Relaxed structures: Hf3GeO8

One point defect at a time was put into Hf3GeO8: O vacancy (site 4 of 4); Hf vacancy (site 1 of 2); Ge-on-Hf antisite (site 2 of 2). The perfect cell has 24 atoms. Its lattice was held, and the atoms relaxed.

Hf3GeO8 (P2/m), relaxed in HSE06:
{"group": "P2/m", "cell": {"a": 4.72, "b": 3.156, "c": 9.474, "beta": 91.06}, "sites": [["Ge", "1e", 0.5, 0.5, 0], ["Hf", "1h", 0.5, 0.5, 0.5], ["Hf", "2m", 0.0042, 0, 0.7628], ["O", "2m", 0.3022, 0, 0.5997], ["O", "2m", 0.317, 0, 0.0894], ["O", "2n", 0.1895, 0.5, 0.3385], ["O", "2n", 0.2185, 0.5, 0.8621]]}

A neutral O vacancy (site 4 of 4) in Hf3GeO8 (P2/m), 24-atom cell, relaxed in HSE06:
23
Lattice="4.7194 3.156 0.0436 -4.7194 3.156 -0.0436 0.0871 -3.156 9.4733" pbc="T T T"
Ge -2.354 1.587 -0.02
Ge -2.354 4.725 -0.02
O -1.457 3.156 0.825
O 3.219 3.156 0.885
O 1.049 1.554 1.33
O 1.049 4.758 1.33
Hf -0.003 0 2.281
Hf 0.11 3.156 2.252
O -0.844 1.619 3.225
O 3.875 1.537 3.268
O 1.446 0 3.807
Hf -2.327 1.584 4.702
Hf 2.392 1.572 4.745
O -1.411 0 5.654
O -1.385 3.156 5.668
O -3.773 1.597 6.21
O 0.946 1.559 6.254
Hf 0.03 0 7.237
Hf 0.062 3.156 7.19
O -0.955 -1.595 8.148
O -0.955 1.595 8.148
O -3.131 0 8.583
O 1.557 0 8.652

A neutral O vacancy (site 4 of 4) in Hf3GeO8 (P2/m), 24-atom cell, relaxed in PBEsol:
23
Lattice="4.7232 3.1467 0.0365 -4.7232 3.1467 -0.0365 0.0729 -3.1467 9.4696" pbc="T T T"
O -1.443 3.147 0.828
O 3.206 3.147 0.904
O 1.033 1.528 1.341
O 1.033 4.766 1.341
Hf 0.104 3.147 2.218
Hf -0.031 0 2.313
O -0.851 1.638 3.244
O 3.872 1.509 3.28
O 1.429 0 3.815
Hf -2.331 1.589 4.708
Hf 2.392 1.558 4.744
O -1.425 0 5.656
O -1.379 3.147 5.655
O 0.949 1.541 6.237
O -3.774 1.606 6.201
Hf 0.003 0 7.232
Hf 0.075 3.147 7.169
O -0.953 -1.607 8.134
O -0.953 1.607 8.134
O -3.134 0 8.561
O 1.528 0 8.647
Ge -2.287 -1.57 9.45
Ge -2.287 1.57 9.45

A neutral O vacancy (site 4 of 4) in Hf3GeO8 (P2/m), 24-atom cell, relaxed in r2SCAN:
23
Lattice="4.7209 3.1519 0.0382 -4.7209 3.1519 -0.0382 0.0762 -3.1519 9.4772" pbc="T T T"
Ge -2.355 1.584 -0.018
Ge -2.355 4.72 -0.018
O -1.454 3.152 0.833
O 3.218 3.152 0.888
O 1.046 1.549 1.331
O 1.046 4.754 1.331
Hf -0.009 0 2.287
Hf 0.108 3.152 2.253
O -0.853 1.62 3.232
O 3.868 1.532 3.27
O 1.436 0 3.807
Hf -2.335 1.581 4.706
Hf 2.386 1.57 4.744
O -1.415 0 5.657
O -1.387 3.152 5.67
O -3.776 1.596 6.213
O 0.945 1.556 6.252
Hf 0.019 0 7.237
Hf 0.056 3.152 7.189
O -0.962 -1.595 8.152
O -0.962 1.595 8.152
O -3.142 0 8.584
O 1.544 0 8.649

A neutral Hf vacancy (site 1 of 2) in Hf3GeO8 (P2/m), 24-atom cell, spin-polarized, relaxed in HSE06:
23
Lattice="4.7194 3.156 0.0436 -4.7194 3.156 -0.0436 0.0871 -3.156 9.4733" pbc="T T T"
Ge -2.446 1.667 -0.009
Ge -2.446 4.645 -0.009
O -1.576 3.156 0.889
O 3.208 3.156 0.875
O 0.977 1.61 1.273
O 0.977 4.702 1.273
Hf 0.078 0 2.278
Hf -0.002 3.156 2.31
O -0.836 1.537 3.204
O 3.883 1.619 3.248
O 1.518 0 3.712
O 1.506 3.156 3.706
Hf -2.37 1.598 4.729
Hf 2.349 1.558 4.773
O -1.331 3.156 5.587
O -1.367 0 5.715
O -3.651 1.489 6.162
O 1.069 1.667 6.205
Hf 0.143 3.156 7.03
O -0.968 -1.868 8.387
O -0.968 1.868 8.387
O -3.077 0 8.55
O 1.517 0 8.673

A neutral Hf vacancy (site 1 of 2) in Hf3GeO8 (P2/m), 24-atom cell, spin-polarized, relaxed in PBEsol:
23
Lattice="4.7232 3.1467 0.0365 -4.7232 3.1467 -0.0365 0.0729 -3.1467 9.4696" pbc="T T T"
Ge -2.428 1.635 -0.014
Ge -2.428 4.658 -0.014
O -1.529 3.147 0.844
O 3.204 3.147 0.942
O 0.983 1.584 1.281
O 0.983 4.709 1.281
Hf 0.096 0 2.338
Hf 0.009 3.147 2.297
O -0.881 1.552 3.173
O 3.842 1.594 3.21
O 1.466 3.147 3.736
O 1.504 0 3.756
Hf -2.33 1.565 4.775
Hf 2.393 1.581 4.811
O -1.302 3.147 5.586
O -1.396 0 5.654
O -3.688 1.531 6.189
O 1.035 1.615 6.225
Hf 0.128 3.147 7.066
O -1.031 -1.855 8.28
O -1.031 1.855 8.28
O -3.12 0 8.552
O 1.557 0 8.667

A neutral Hf vacancy (site 1 of 2) in Hf3GeO8 (P2/m), 24-atom cell, spin-polarized, relaxed in r2SCAN:
23
Lattice="4.7209 3.1519 0.0382 -4.7209 3.1519 -0.0382 0.0762 -3.1519 9.4772" pbc="T T T"
Ge -2.443 1.656 -0.018
Ge -2.443 4.647 -0.018
O -1.567 3.152 0.879
O 3.205 3.152 0.902
O 0.978 1.606 1.267
O 0.978 4.698 1.267
Hf 0.097 0 2.298
Hf -0.004 3.152 2.309
O -0.847 1.534 3.202
O 3.873 1.617 3.24
O 1.522 0 3.723
O 1.495 3.152 3.713
Hf -2.357 1.587 4.75
Hf 2.364 1.565 4.788
O -1.321 3.152 5.59
O -1.404 0 5.737
O -3.672 1.511 6.171
O 1.049 1.641 6.209
Hf 0.135 3.152 7.045
O -0.991 -1.87 8.36
O -0.991 1.87 8.36
O -3.092 0 8.547
O 1.51 0 8.672

A neutral Ge-on-Hf antisite (site 2 of 2) in Hf3GeO8 (P2/m), 24-atom cell, relaxed in HSE06:
{"group": "C2/m", "cell": {"a": 9.439, "b": 6.312, "c": 10.506, "beta": 115.63}, "sites": [["Ge", "2c", 0, 0, 0.5], ["Ge", "4i", 0.248, 0, 0.9979], ["Hf", "2d", 0, 0.5, 0.5], ["Hf", "8j", 0.1239, 0.2501, 0.2432], ["O", "4i", 0.0719, 0.5, 0.3396], ["O", "4i", 0.0817, 0, 0.3516], ["O", "4i", 0.1742, 0.5, 0.1376], ["O", "4i", 0.1863, 0, 0.1467], ["O", "8j", 0.1121, 0.2442, 0.9102], ["O", "8j", 0.1397, 0.2289, 0.5949]]}

A neutral Ge-on-Hf antisite (site 2 of 2) in Hf3GeO8 (P2/m), 24-atom cell, relaxed in PBEsol:
{"group": "C2/m", "cell": {"a": 9.447, "b": 6.293, "c": 10.517, "beta": 115.8}, "sites": [["Ge", "2c", 0, 0, 0.5], ["Ge", "4i", 0.2498, 0.5, 0.0007], ["Hf", "2d", 0, 0.5, 0.5], ["Hf", "8j", 0.124, 0.25, 0.244], ["O", "4i", 0.0718, 0.5, 0.3403], ["O", "4i", 0.0806, 0, 0.3515], ["O", "4i", 0.1743, 0.5, 0.1391], ["O", "4i", 0.1845, 0, 0.1468], ["O", "8j", 0.1114, 0.2462, 0.9092], ["O", "8j", 0.1409, 0.2305, 0.5951]]}

A neutral Ge-on-Hf antisite (site 2 of 2) in Hf3GeO8 (P2/m), 24-atom cell, relaxed in r2SCAN:
{"group": "C2/m", "cell": {"a": 9.442, "b": 6.304, "c": 10.52, "beta": 115.74}, "sites": [["Ge", "2c", 0, 0, 0.5], ["Ge", "4i", 0.2491, 0, 0.9986], ["Hf", "2d", 0, 0.5, 0.5], ["Hf", "8j", 0.124, 0.25, 0.2435], ["O", "4i", 0.0717, 0.5, 0.3399], ["O", "4i", 0.0811, 0, 0.3519], ["O", "4i", 0.1743, 0.5, 0.1379], ["O", "4i", 0.1856, 0, 0.1464], ["O", "8j", 0.1118, 0.245, 0.9097], ["O", "8j", 0.1403, 0.2292, 0.5951]]}
